Relaxed structures from a DFT study of interstitial H in GaP (F-43m)

They can include metastable forms and reference structures, such as a clean host or a free molecule. Learned potentials proposed many of the starting structures, and made any amorphous part.

A periodic cell (Ga27HP27, charge +1), relaxed in r2SCAN:
55
Lattice="-8.178 0 8.178 0 8.178 8.178 -8.178 8.178 0" pbc="T T T"
Ga -2.76 2.767 0.039
Ga -5.438 5.43 0.014
Ga -5.427 2.713 2.717
Ga -8.148 5.41 2.749
Ga -2.728 5.435 2.723
Ga -5.44 8.137 2.731
Ga -10.879 8.166 2.724
Ga -8.174 10.907 2.74
P -4.075 4.063 4.093
P -6.809 6.793 4.101
P -9.523 9.525 4.085
Ga -8.006 2.792 5.324
Ga -2.787 8.129 5.343
Ga -5.441 5.426 5.442
Ga -10.884 10.886 5.449
Ga -10.896 5.445 5.462
Ga -13.583 8.146 5.458
Ga -8.171 8.169 5.454
Ga -5.458 10.901 5.452
Ga -8.173 13.617 5.451
P -6.792 4.059 6.846
P -9.528 6.797 6.813
P -4.084 6.789 6.8
P -12.24 9.518 6.813
P -6.803 9.526 6.81
P -9.524 12.25 6.809
H -1.874 8.377 7.561
Ga -8.176 5.447 8.18
Ga -10.887 8.159 8.177
Ga -5.441 8.167 8.164
Ga -13.58 10.877 8.185
Ga -8.166 10.888 8.169
Ga -10.876 13.618 8.163
Ga -16.207 8.116 8.263
P -9.526 4.085 9.549
P -12.255 6.799 9.539
P -6.794 6.795 9.528
P -9.523 9.521 9.532
P -4.079 9.518 9.544
P -6.805 12.237 9.543
P -12.242 12.267 9.535
P -14.952 9.555 9.577
P -9.505 14.955 9.562
Ga -8.172 8.149 10.876
Ga -10.895 10.877 10.876
Ga -13.617 13.621 10.898
P -9.525 6.791 12.249
P -6.771 9.475 12.242
P -12.285 9.551 12.241
P -9.551 12.219 12.283
P -14.981 12.268 12.265
P -12.24 14.97 12.255
P -9.597 9.499 15.033
P -12.268 12.26 14.985
P -14.962 14.964 14.984

A periodic cell (Ga27HP27, charge +1), relaxed in r2SCAN:
55
Lattice="-8.178 0 8.178 0 8.178 8.178 -8.178 8.178 0" pbc="T T T"
Ga -2.741 5.446 2.734
Ga -5.363 8.056 2.76
Ga -0.31 3.041 3.025
P -4.091 4.072 4.095
P -6.817 6.785 4.093
P -9.591 9.519 4.133
Ga -5.454 5.433 5.462
Ga -8.155 8.172 5.457
Ga -2.724 8.152 5.451
Ga -5.444 10.842 5.465
Ga -10.949 10.9 5.498
Ga -8.188 13.627 5.474
P -6.83 4.074 6.82
P -9.534 6.8 6.794
P -4.088 6.795 6.814
P -12.277 9.506 6.826
P -6.817 9.521 6.831
P -9.548 12.25 6.824
Ga -5.417 2.755 8.147
Ga -0.044 8.069 8.104
Ga -8.165 5.466 8.17
Ga -10.884 8.161 8.17
Ga -5.449 8.157 8.175
Ga -2.75 10.848 8.158
Ga -8.186 10.891 8.181
Ga -10.916 13.613 8.182
Ga -5.45 13.576 8.165
P -14.802 9.274 9.36
P -9.583 4.095 9.491
P -12.239 6.758 9.504
P -6.82 6.811 9.544
P -9.541 9.523 9.539
P -4.106 9.526 9.543
P -6.814 12.239 9.538
P -12.267 12.251 9.561
P -9.548 14.961 9.551
H -15.676 9.887 10.309
Ga -5.45 5.463 10.889
Ga -8.184 8.17 10.905
Ga -2.742 8.168 10.881
Ga -10.894 10.886 10.903
Ga -5.457 10.894 10.91
Ga -8.171 13.604 10.898
P -9.537 6.791 12.265
P -12.255 9.511 12.258
P -6.816 9.523 12.263
P -9.536 12.249 12.262
P -14.953 12.277 12.309
P -12.255 14.976 12.261
Ga -5.449 8.165 13.608
Ga -8.175 10.889 13.618
Ga -10.897 13.61 13.618
P -9.531 9.517 14.98
P -12.259 12.234 14.973
P -14.965 14.95 14.971

A periodic cell (Ga27HP27, charge +1), relaxed in HSE06:
55
Lattice="-8.178 0 8.178 0 8.178 8.178 -8.178 8.178 0" pbc="T T T"
Ga -5.441 2.73 2.728
Ga -8.153 5.448 2.724
Ga -5.334 8.089 2.759
Ga -0.316 3.058 3.028
P -4.069 4.086 4.087
P -6.785 6.806 4.085
P -9.556 9.513 4.12
Ga -5.433 0.004 5.435
Ga -8.155 2.728 5.444
Ga -10.878 5.449 5.438
Ga -5.427 5.449 5.455
Ga -8.124 8.176 5.458
Ga -10.897 10.918 5.471
Ga -5.432 10.877 5.462
P -6.79 4.08 6.812
P -9.507 6.808 6.795
P -4.07 6.813 6.818
P -12.216 9.519 6.789
P -6.797 9.543 6.825
P -9.522 12.273 6.827
Ga -0.038 8.145 8.146
Ga -13.528 10.928 8.108
Ga -8.128 5.472 8.161
Ga -10.852 8.174 8.167
Ga -5.434 8.174 8.174
Ga -8.161 10.909 8.184
Ga -2.741 10.882 8.161
Ga -10.891 13.634 8.185
P -14.754 9.346 9.374
P -9.563 4.126 9.484
P -12.21 6.783 9.509
P -6.799 6.825 9.541
P -9.519 9.541 9.539
P -4.087 9.543 9.54
P -6.795 12.266 9.54
P -12.245 12.264 9.55
P -9.528 14.99 9.556
H -15.35 10.221 10.312
Ga -10.896 5.467 10.915
Ga -5.435 5.47 10.883
Ga -8.161 8.187 10.905
Ga -2.735 8.178 10.883
Ga -10.874 10.903 10.901
P -9.518 6.82 12.269
P -12.236 9.54 12.265
P -6.797 9.542 12.266
P -14.952 12.311 12.315
P -9.515 12.266 12.262
P -12.249 14.987 12.263
Ga -10.886 8.173 13.635
Ga -16.347 13.67 13.673
P -9.526 9.55 14.986
P -12.25 12.268 14.976
P -14.958 15.005 15.005
Ga -13.613 13.612 16.352

A periodic cell (Ga27HP27, net moment 1 μB), relaxed in HSE06:
55
Lattice="-8.178 0 8.178 0 8.178 8.178 -8.178 8.178 0" pbc="T T T"
Ga -5.432 5.448 0.022
Ga -5.41 2.745 2.729
Ga -8.134 5.485 2.729
Ga -10.873 8.193 2.736
P -4.055 4.106 4.094
P -6.765 6.84 4.087
P -9.505 9.556 4.093
Ga -8.131 8.2 5.445
Ga -8.147 2.742 5.468
Ga -10.875 5.468 5.466
Ga -5.411 5.477 5.455
Ga -13.605 8.184 5.464
Ga -10.867 10.926 5.451
Ga -8.157 13.621 5.474
P -6.772 4.107 6.816
P -9.49 6.826 6.801
P -4.045 6.84 6.814
P -12.245 9.568 6.802
P -6.788 9.555 6.831
P -9.512 12.26 6.846
Ga -10.91 8.152 8.111
Ga -10.87 2.75 8.179
Ga -8.142 5.464 8.181
Ga -16.315 8.191 8.181
Ga -5.405 8.201 8.176
Ga -13.603 10.917 8.186
Ga -8.159 10.884 8.208
Ga -10.867 13.658 8.178
P -9.503 4.104 9.546
P -12.237 6.812 9.535
P -6.764 6.827 9.531
P -4.046 9.558 9.545
P -12.252 12.309 9.533
P -9.506 15.016 9.547
P -14.962 9.557 9.551
P -6.799 12.264 9.556
P -9.683 9.384 9.72
H -10.62 8.593 10.617
Ga -10.864 5.471 10.909
Ga -13.577 8.201 10.897
Ga -8.076 8.156 10.947
Ga -16.319 10.926 10.915
Ga -10.908 11.016 10.949
Ga -13.607 13.649 10.918
P -9.487 6.813 12.283
P -12.227 9.565 12.271
P -6.766 9.57 12.287
P -14.957 12.277 12.289
P -9.487 12.31 12.288
P -12.237 15.004 12.28
Ga -10.857 8.198 13.622
Ga -13.6 10.901 13.645
P -9.507 9.553 15.005
P -12.246 12.281 15.002
P -14.962 14.987 15.002

A periodic cell (Ga27HP27, charge -1), relaxed in HSE06:
55
Lattice="-8.178 0 8.178 0 8.178 8.178 -8.178 8.178 0" pbc="T T T"
Ga -5.478 5.474 0.015
Ga -2.739 0.048 2.728
Ga -5.472 2.74 2.736
Ga -0.044 2.744 2.739
Ga -8.193 5.475 2.73
Ga -2.743 5.47 2.737
Ga -5.472 8.194 2.734
P -4.107 4.103 4.103
P -6.836 6.835 4.1
P -9.551 9.547 4.107
Ga -8.205 2.762 5.449
Ga -2.759 8.208 5.448
Ga -5.478 0.047 5.466
Ga -2.743 2.736 5.464
Ga -5.472 5.471 5.466
Ga -0.055 5.474 5.469
Ga -8.195 8.189 5.494
P -6.843 4.113 6.827
P -9.545 6.805 6.841
P -4.112 6.846 6.821
P -12.278 9.547 6.833
P -9.555 12.273 6.828
P -6.814 9.532 6.853
Ga -2.736 5.475 8.15
Ga -8.2 0.03 8.183
Ga -5.469 2.742 8.164
Ga -10.936 2.763 8.181
Ga -8.137 5.517 8.246
Ga -5.507 8.137 8.247
Ga -10.891 8.191 8.19
Ga -8.195 10.889 8.192
P -9.558 4.115 9.541
P -12.284 6.835 9.548
P -4.112 9.561 9.537
P -12.232 12.249 9.457
P -6.838 12.281 9.549
P -9.563 15.015 9.542
P -9.533 9.532 9.573
P -15.013 9.569 9.552
P -6.699 6.708 9.687
Ga -8.139 8.137 10.879
Ga -10.938 10.937 10.912
Ga -13.352 13.351 11.207
H -12.369 12.323 12.191
P -9.564 6.846 12.273
P -12.297 9.557 12.267
P -6.847 9.562 12.273
P -15.102 12.25 12.329
P -9.555 12.295 12.26
P -12.249 15.104 12.312
Ga -13.653 10.935 13.628
Ga -10.949 13.643 13.615
P -9.569 9.571 14.995
P -12.303 12.295 15.009
P -15.019 15.014 14.999

A periodic cell (Ga27HP27, net moment 1 μB), relaxed in HSE06:
55
Lattice="-8.178 0 8.178 0 8.178 8.178 -8.178 8.178 0" pbc="T T T"
Ga -2.712 0.021 2.728
Ga -5.432 2.743 2.736
Ga -8.154 5.462 2.726
Ga -0.202 2.924 2.965
P -4.072 4.098 4.106
P -6.797 6.839 4.081
P -9.585 9.548 4.159
Ga -8.154 2.733 5.449
Ga -5.438 5.474 5.449
Ga -10.878 5.46 5.451
Ga -13.608 8.179 5.45
Ga -8.154 8.197 5.459
Ga -10.914 10.908 5.489
P -6.795 4.102 6.809
P -9.509 6.817 6.815
P -4.066 6.825 6.818
P -12.243 9.531 6.814
P -6.798 9.55 6.829
P -9.533 12.281 6.823
Ga -5.371 2.765 8.12
Ga -10.882 2.725 8.185
Ga -13.6 5.443 8.172
Ga -8.148 5.464 8.184
Ga -10.879 8.177 8.176
Ga -5.429 8.186 8.181
Ga -8.166 10.922 8.18
Ga -10.88 13.652 8.193
P -14.676 9.276 9.252
P -9.544 4.122 9.533
P -12.207 6.776 9.532
P -6.801 6.833 9.546
P -9.517 9.543 9.536
P -4.075 9.553 9.546
P -6.793 12.275 9.542
P -12.243 12.282 9.552
P -9.511 15.018 9.552
H -15.6 10.026 10.224
Ga -10.885 5.45 10.914
Ga -5.439 5.471 10.9
Ga -13.526 8.114 10.908
Ga -8.164 8.191 10.914
Ga -10.877 10.908 10.899
P -9.522 6.817 12.272
P -12.244 9.549 12.264
P -6.788 9.547 12.27
P -14.959 12.311 12.307
P -9.518 12.273 12.266
P -12.241 14.996 12.264
Ga -10.882 8.187 13.63
Ga -13.615 10.901 13.634
Ga -16.34 13.639 13.643
P -9.515 9.547 14.992
P -12.235 12.259 14.986
P -14.96 14.964 14.968
Ga -8.162 8.124 16.285

A periodic cell (Ga27HP27, charge +1), relaxed in DD-RSH-CAM:
55
Lattice="-8.178 0 8.178 0 8.178 8.178 -8.178 8.178 0" pbc="T T T"
Ga -5.441 2.735 2.73
Ga -8.153 5.443 2.725
Ga -5.332 8.09 2.764
Ga -0.311 3.055 3.023
P -4.063 4.086 4.088
P -6.787 6.805 4.084
P -9.553 9.508 4.116
Ga -8.156 2.728 5.438
Ga -10.877 5.45 5.438
Ga -5.427 5.446 5.453
Ga -8.121 8.177 5.459
Ga -10.897 10.911 5.472
Ga -5.436 10.874 5.466
P -6.792 4.078 6.809
P -9.505 6.809 6.794
P -4.069 6.81 6.813
P -12.223 9.514 6.793
P -6.799 9.541 6.832
P -9.524 12.276 6.822
Ga -0.049 8.145 8.147
Ga -13.527 10.934 8.112
Ga -8.124 5.474 8.16
Ga -10.848 8.175 8.166
Ga -5.431 8.17 8.172
Ga -8.164 10.912 8.181
Ga -2.748 10.882 8.162
Ga -10.89 13.636 8.184
Ga -5.436 13.607 8.173
P -14.755 9.34 9.369
P -9.562 4.125 9.477
P -12.216 6.787 9.503
P -6.803 6.832 9.543
P -9.514 9.541 9.537
P -4.095 9.544 9.542
P -6.797 12.264 9.54
P -12.242 12.27 9.555
P -9.531 14.987 9.563
H -15.326 10.228 10.326
Ga -10.898 5.467 10.91
Ga -5.439 5.473 10.881
Ga -8.166 8.186 10.909
Ga -2.74 8.178 10.883
Ga -10.871 10.9 10.898
P -9.519 6.812 12.27
P -12.232 9.545 12.269
P -6.796 9.543 12.261
P -14.949 12.314 12.316
P -9.519 12.265 12.261
P -12.249 14.984 12.263
Ga -10.883 8.171 13.634
Ga -5.435 8.18 13.608
Ga -16.341 13.674 13.678
P -9.53 9.558 14.984
P -12.25 12.268 14.97
P -14.952 15.012 15.013

A periodic cell (Ga27HP27, net moment 1 μB), relaxed in DD-RSH-CAM:
55
Lattice="-8.178 0 8.178 0 8.178 8.178 -8.178 8.178 0" pbc="T T T"
Ga -5.435 5.445 0.023
Ga -5.41 2.745 2.73
Ga -8.133 5.486 2.729
Ga -10.873 8.193 2.736
P -4.054 4.108 4.094
P -6.763 6.842 4.086
P -9.505 9.557 4.093
Ga -8.13 8.2 5.444
Ga -8.147 2.741 5.469
Ga -10.875 5.468 5.466
Ga -5.411 5.477 5.455
Ga -13.606 8.183 5.464
Ga -10.867 10.926 5.451
Ga -8.158 13.618 5.477
P -6.772 4.107 6.816
P -9.488 6.827 6.8
P -4.044 6.842 6.812
P -12.245 9.568 6.802
P -6.79 9.556 6.833
P -9.513 12.257 6.85
Ga -10.908 8.151 8.11
Ga -10.87 2.749 8.179
Ga -8.142 5.464 8.181
Ga -16.315 8.191 8.181
Ga -5.404 8.201 8.175
Ga -13.604 10.916 8.186
Ga -8.164 10.877 8.213
Ga -10.867 13.659 8.178
P -9.504 4.104 9.547
P -12.237 6.812 9.533
P -6.763 6.827 9.529
P -4.046 9.559 9.545
P -12.252 12.309 9.531
P -9.506 15.016 9.547
P -14.962 9.557 9.552
P -6.802 12.261 9.557
P -9.68 9.386 9.718
H -10.623 8.601 10.617
Ga -10.863 5.472 10.909
Ga -13.575 8.201 10.897
Ga -8.075 8.156 10.947
Ga -16.319 10.926 10.915
Ga -10.907 11.016 10.948
Ga -13.607 13.648 10.918
P -9.485 6.812 12.284
P -12.226 9.567 12.27
P -6.766 9.57 12.287
P -14.957 12.277 12.29
P -9.486 12.311 12.288
P -12.237 15.004 12.28
Ga -10.856 8.198 13.619
Ga -13.601 10.9 13.646
P -9.507 9.553 15.005
P -12.247 12.281 15.001
P -14.963 14.987 15.002

A periodic cell (Ga27HP27, charge -1), relaxed in DD-RSH-CAM:
55
Lattice="-8.178 0 8.178 0 8.178 8.178 -8.178 8.178 0" pbc="T T T"
Ga -5.478 5.475 0.016
Ga -2.738 0.049 2.726
Ga -5.472 2.74 2.735
Ga -0.044 2.744 2.737
Ga -8.192 5.475 2.729
Ga -2.743 5.47 2.737
Ga -5.473 8.193 2.734
P -4.107 4.103 4.103
P -6.836 6.836 4.1
P -9.551 9.547 4.108
Ga -8.205 2.763 5.449
Ga -2.76 8.209 5.448
Ga -5.48 0.048 5.467
Ga -2.743 2.735 5.464
Ga -5.472 5.471 5.466
Ga -0.056 5.476 5.47
Ga -8.196 8.188 5.495
P -6.844 4.114 6.827
P -9.547 6.801 6.839
P -4.113 6.848 6.82
P -12.277 9.547 6.833
P -9.555 12.273 6.828
P -6.812 9.532 6.853
Ga -2.735 5.477 8.149
Ga -8.201 0.031 8.183
Ga -5.47 2.742 8.163
Ga -10.936 2.764 8.18
Ga -8.135 5.518 8.249
Ga -5.508 8.134 8.249
Ga -10.89 8.19 8.19
Ga -8.195 10.888 8.192
P -9.558 4.117 9.54
P -12.284 6.835 9.548
P -4.113 9.562 9.536
P -12.233 12.251 9.455
P -6.838 12.281 9.548
P -9.562 15.016 9.542
P -9.533 9.533 9.576
P -15.013 9.569 9.552
P -6.691 6.7 9.696
Ga -8.136 8.135 10.879
Ga -10.941 10.94 10.915
Ga -13.354 13.353 11.204
H -12.359 12.316 12.2
P -9.565 6.847 12.272
P -12.298 9.555 12.266
P -6.848 9.563 12.273
P -15.104 12.251 12.328
P -9.552 12.296 12.258
P -12.25 15.107 12.311
Ga -13.65 10.937 13.625
Ga -10.953 13.638 13.61
P -9.569 9.572 14.995
P -12.305 12.296 15.011
P -15.02 15.015 14.999

A periodic cell (Ga27HP27, net moment 1 μB), relaxed in DD-RSH-CAM:
55
Lattice="-8.178 0 8.178 0 8.178 8.178 -8.178 8.178 0" pbc="T T T"
Ga -2.714 0.02 2.728
Ga -5.432 2.744 2.737
Ga -8.154 5.462 2.726
Ga -0.201 2.923 2.964
P -4.071 4.098 4.106
P -6.799 6.84 4.081
P -9.583 9.544 4.158
Ga -8.153 2.732 5.448
Ga -5.439 5.475 5.448
Ga -10.877 5.459 5.451
Ga -13.609 8.179 5.452
Ga -8.153 8.196 5.461
Ga -10.913 10.907 5.488
P -6.797 4.104 6.808
P -9.511 6.819 6.814
P -4.066 6.824 6.818
P -12.246 9.532 6.816
P -6.798 9.551 6.83
P -9.533 12.282 6.822
Ga -5.371 2.771 8.121
Ga -10.884 2.723 8.184
Ga -13.601 5.443 8.172
Ga -8.147 5.466 8.182
Ga -10.88 8.177 8.177
Ga -5.429 8.186 8.181
Ga -8.167 10.923 8.18
Ga -10.878 13.652 8.194
P -14.68 9.282 9.256
P -9.541 4.12 9.526
P -12.208 6.775 9.533
P -6.801 6.835 9.546
P -9.518 9.543 9.536
P -4.077 9.554 9.547
P -6.793 12.274 9.542
P -12.241 12.284 9.554
P -9.512 15.019 9.554
H -15.595 10.009 10.223
Ga -10.882 5.447 10.913
Ga -5.437 5.473 10.899
Ga -13.526 8.114 10.912
Ga -8.165 8.191 10.915
Ga -10.876 10.908 10.9
P -9.522 6.817 12.272
P -6.788 9.547 12.27
P -12.243 9.55 12.265
P -14.953 12.31 12.304
P -9.517 12.273 12.265
P -12.242 14.997 12.266
Ga -10.883 8.186 13.63
Ga -13.614 10.899 13.636
Ga -16.339 13.636 13.64
P -9.517 9.549 14.991
P -12.235 12.26 14.985
P -14.961 14.964 14.969
Ga -8.165 8.125 16.286

A periodic cell (Ga27HP27, charge -1), relaxed in HSE06:
55
Lattice="-8.178 0 8.178 0 8.178 8.178 -8.178 8.178 0" pbc="T T T"
Ga -2.74 2.738 0.015
Ga -2.741 0.006 2.744
Ga -5.47 2.739 2.743
Ga -2.74 5.434 2.747
Ga -0.051 2.742 2.757
Ga -8.147 5.515 2.79
P -6.735 6.938 4.008
P -4.118 4.101 4.115
P -9.564 9.544 4.118
Ga -5.516 5.515 5.421
Ga -8.148 8.154 5.42
Ga -5.466 0.012 5.473
Ga -2.756 2.73 5.464
Ga -8.188 2.773 5.466
Ga -10.885 5.471 5.465
Ga -0.03 5.458 5.478
Ga -2.741 8.187 5.491
Ga -5.482 10.923 5.508
P -6.8 4.111 6.829
P -4.111 6.817 6.83
P -9.535 6.852 6.817
P -12.281 9.549 6.822
P -6.843 9.544 6.839
P -9.57 12.265 6.843
Ga -8.187 5.468 8.166
Ga -2.754 5.467 8.204
Ga -10.943 8.195 8.215
Ga -5.47 8.185 8.193
Ga -0.035 8.185 8.197
Ga -13.635 10.887 8.225
Ga -8.193 10.907 8.207
Ga -5.472 13.612 8.192
P -9.548 4.105 9.55
P -12.247 6.735 9.521
P -15.095 9.588 9.542
P -6.836 6.823 9.563
H -12.327 9.447 9.602
P -9.551 9.55 9.555
P -4.105 9.547 9.558
P -12.287 12.292 9.564
P -6.842 12.28 9.567
P -9.555 14.994 9.563
Ga -13.352 8.476 10.633
Ga -5.471 5.464 10.925
Ga -8.198 8.195 10.918
Ga -10.953 10.886 10.915
P -9.563 6.822 12.283
P -6.835 9.551 12.291
P -15.018 12.274 12.293
P -9.552 12.287 12.254
P -12.285 14.998 12.29
P -12.267 9.589 12.381
P -9.545 9.56 15.002
P -12.272 12.287 15.003
P -15.012 14.997 15.015

A periodic cell (Ga27HP27, charge -1), relaxed in DD-RSH-CAM:
55
Lattice="-8.178 0 8.178 0 8.178 8.178 -8.178 8.178 0" pbc="T T T"
Ga -2.74 2.737 0.015
Ga -2.741 0.006 2.744
Ga -5.471 2.738 2.744
Ga -2.74 5.434 2.748
Ga -0.052 2.743 2.758
Ga -8.145 5.517 2.791
P -6.728 6.946 4.001
P -4.118 4.102 4.116
P -9.564 9.544 4.118
Ga -5.518 5.516 5.42
Ga -8.146 8.154 5.419
Ga -5.467 0.012 5.472
Ga -2.756 2.73 5.464
Ga -8.187 2.777 5.467
Ga -10.882 5.471 5.464
Ga -0.031 5.457 5.479
Ga -2.741 8.185 5.492
Ga -5.483 10.924 5.509
P -6.794 4.108 6.833
P -4.111 6.817 6.829
P -9.535 6.856 6.818
P -12.28 9.549 6.819
P -6.844 9.544 6.839
P -9.572 12.265 6.844
Ga -8.186 5.467 8.164
Ga -2.754 5.468 8.204
Ga -10.947 8.198 8.219
Ga -5.47 8.184 8.193
Ga -0.037 8.184 8.195
Ga -13.629 10.881 8.231
Ga -8.192 10.907 8.207
Ga -5.474 13.611 8.19
P -9.548 4.107 9.548
P -12.248 6.734 9.522
P -15.098 9.586 9.544
P -6.836 6.822 9.562
H -12.326 9.451 9.598
P -9.549 9.55 9.555
P -4.105 9.548 9.558
P -12.287 12.295 9.565
P -6.842 12.28 9.568
P -9.555 14.993 9.563
Ga -13.36 8.468 10.64
Ga -5.472 5.465 10.925
Ga -8.197 8.194 10.918
Ga -10.956 10.882 10.911
P -9.564 6.822 12.284
P -6.837 9.552 12.292
P -15.019 12.274 12.293
P -9.553 12.286 12.25
P -12.285 14.998 12.291
P -12.268 9.589 12.382
P -9.544 9.562 15
P -12.27 12.288 15.002
P -15.013 14.997 15.015

A periodic cell (Ga27HP27, atomic moments summing to 0.5 μB), relaxed in r2SCAN:
55
Lattice="-8.178 0 8.178 0 8.178 8.178 -8.178 8.178 0" pbc="T T T"
Ga -0.103 2.762 2.732
Ga -5.42 8.123 2.732
P -4.106 4.094 4.059
P -6.832 6.806 4.063
P -9.589 9.528 4.064
Ga -2.739 2.739 5.419
Ga -5.454 5.469 5.426
Ga -8.199 8.183 5.417
P -12.272 9.532 6.75
P -6.832 4.108 6.766
P -9.566 6.816 6.778
P -4.094 6.826 6.798
P -6.835 9.541 6.777
P -9.553 12.278 6.789
Ga -5.418 2.765 8.069
Ga -8.197 5.462 8.14
Ga -10.925 8.186 8.142
Ga -5.474 8.187 8.147
Ga -8.195 10.908 8.142
Ga -2.719 5.473 8.157
Ga -16.331 8.207 8.184
P -9.578 4.108 9.5
P -12.277 6.798 9.499
P -6.837 6.817 9.506
P -9.562 9.546 9.504
P -4.108 9.55 9.504
P -12.267 12.279 9.495
P -6.836 12.271 9.507
P -9.542 15.015 9.521
P -14.837 9.712 9.679
H -14.009 10.683 10.485
Ga -5.484 5.439 10.857
Ga -10.919 5.465 10.882
Ga -8.195 8.191 10.866
Ga -2.764 8.176 10.866
Ga -10.933 10.899 10.869
Ga -5.47 10.915 10.868
Ga -8.198 13.633 10.875
P -9.545 6.823 12.24
P -6.836 9.554 12.232
P -15.032 12.278 12.245
P -9.567 12.266 12.226
P -12.299 14.98 12.22
P -12.254 9.517 12.266
Ga -8.188 5.471 13.617
Ga -10.889 8.182 13.626
Ga -5.474 8.18 13.576
Ga -13.656 10.9 13.58
Ga -8.2 10.921 13.593
Ga -10.929 13.634 13.587
P -12.294 12.265 14.944
P -9.53 9.557 14.987
P -14.997 15.013 14.97
Ga -10.93 10.916 16.312
Ga -13.651 13.626 16.314

A periodic cell (Ga27HP27, atomic moments summing to 0.5 μB), relaxed in r2SCAN:
55
Lattice="-8.178 0 8.178 0 8.178 8.178 -8.178 8.178 0" pbc="T T T"
Ga -2.728 5.407 2.748
Ga -5.498 8.072 2.701
Ga -8.175 10.856 2.751
P -4.094 4.045 4.106
P -6.836 6.763 4.117
P -9.553 9.501 4.109
Ga -2.776 8.172 5.425
Ga -5.458 5.411 5.469
Ga -8.188 8.149 5.473
Ga -10.906 10.873 5.476
Ga -8.201 13.607 5.455
Ga -5.493 10.903 5.561
P -6.819 4.053 6.835
P -9.539 6.771 6.834
P -4.109 6.796 6.815
P -12.267 9.501 6.834
P -9.551 12.247 6.833
P -6.831 9.492 6.864
Ga -8.182 5.411 8.205
Ga -2.75 5.432 8.178
Ga -10.903 8.141 8.192
Ga -5.455 8.136 8.213
Ga -0.029 8.156 8.165
Ga -13.638 10.858 8.196
Ga -8.191 10.875 8.192
Ga -2.73 10.866 8.204
Ga -5.467 13.605 8.195
P -12.26 6.761 9.549
P -15.017 9.482 9.539
P -9.522 9.492 9.549
P -12.267 12.233 9.542
P -9.55 14.961 9.536
P -9.541 4.042 9.568
P -6.809 6.761 9.569
P -4.095 9.506 9.568
P -6.83 12.237 9.552
Ga -8.168 8.136 10.922
Ga -10.837 10.903 10.874
Ga -5.465 10.876 10.917
Ga -13.624 13.579 10.935
Ga -8.19 13.607 10.91
Ga -10.907 16.316 10.917
H -13.286 10.618 11.295
P -12.446 9.673 12.108
P -9.561 6.797 12.274
P -6.817 9.506 12.285
P -15.005 12.23 12.302
P -9.53 12.246 12.287
P -12.274 14.962 12.288
Ga -8.179 10.875 13.645
Ga -10.91 13.603 13.644
Ga -13.64 16.323 13.654
P -9.573 9.518 14.98
P -12.261 12.25 15.034
P -15.013 14.957 15.004
